Computed properties of Fe3Co4Si (I41/amd)

Fe3Co4Si was modelled from Fe3Co4Ge (P4/mmm) by replacing Ge by Si, then rearranging the Fe and Si atoms into a pattern of space group I41/amd.

r2SCAN: meta-GGA DFT (VASP), gave the structure
PBEsol: plane-wave DFT (VASP), relaxed for itself
MACE-MPA-0: machine-learned potential, relaxed for itself

Computing times, on virtual CPUs of a shared AMD EPYC server
Method | k-points | One run
r2SCAN (VASP) | 6×6×6 | not given
PBEsol (VASP) | 6×6×6 | not given
MACE-MPA-0 | n/a | under 1 s on 1 CPU
PBEsol+DMFT (w2dynamics) | 6×6×6 | 10 min on 16 CPUs
One run is the wall time to compute the 16-atom cell from scratch, at fixed geometry with those k-points, plus any analysis of its bands, orbitals and charges, which differs between methods. DMFT's k-points and times are for primitive cells, which can have fewer atoms, and one run covers its bands and all the iterations of its loop.

r2SCAN tends to overstate a metal's moments. The density of states is a broadened average over interpolated bands, and can be 20% or more from the value at the Fermi level itself. The spins were started parallel, and another order may lie lower.

Property | r2SCAN | PBEsol | MACE-MPA-0
Formation energy (eV/atom) | −0.318 | −0.211 | −0.202
Spin moment per atom (μB) | 1.95 | 1.70 | n/a
Volume per atom (Å³) | 11.21 | 10.77 | 11.32
Bulk modulus (GPa) | n/a | n/a | 213
Density of states within 0.4 eV of E_F (states/eV per atom) | 0.39 | 0.88 | n/a

It has no band gap in r2SCAN, and the states at the Fermi level are mainly Fe d and Co d. Dynamical mean-field theory (PBEsol+DMFT in w2dynamics; U = 7.3 eV and J = 0.88 eV on Co d; U = 6.6 eV and J = 0.82 eV on Fe d) describes the paramagnet at 600 K. Such results depend on U and J. The paramagnet is a bad metal, in which d electrons of Fe scatter too strongly to form quasiparticles, so it has no mass enhancement. It has unscreened d moments of up to 2.5 μB.

At 0 K, MACE-MPA-0 finds no imaginary vibration at the zone centre.

Tetragonal, I41/amd (No. 141, origin choice 1), with a = 5.627 Å, c = 11.324 Å
Fe 8e (0, 0, 0.2490), 4a (0, 0, 0)
Si 4b (0, 0, 1/2)
Co 16f (0.252, 1/4, 0.1250)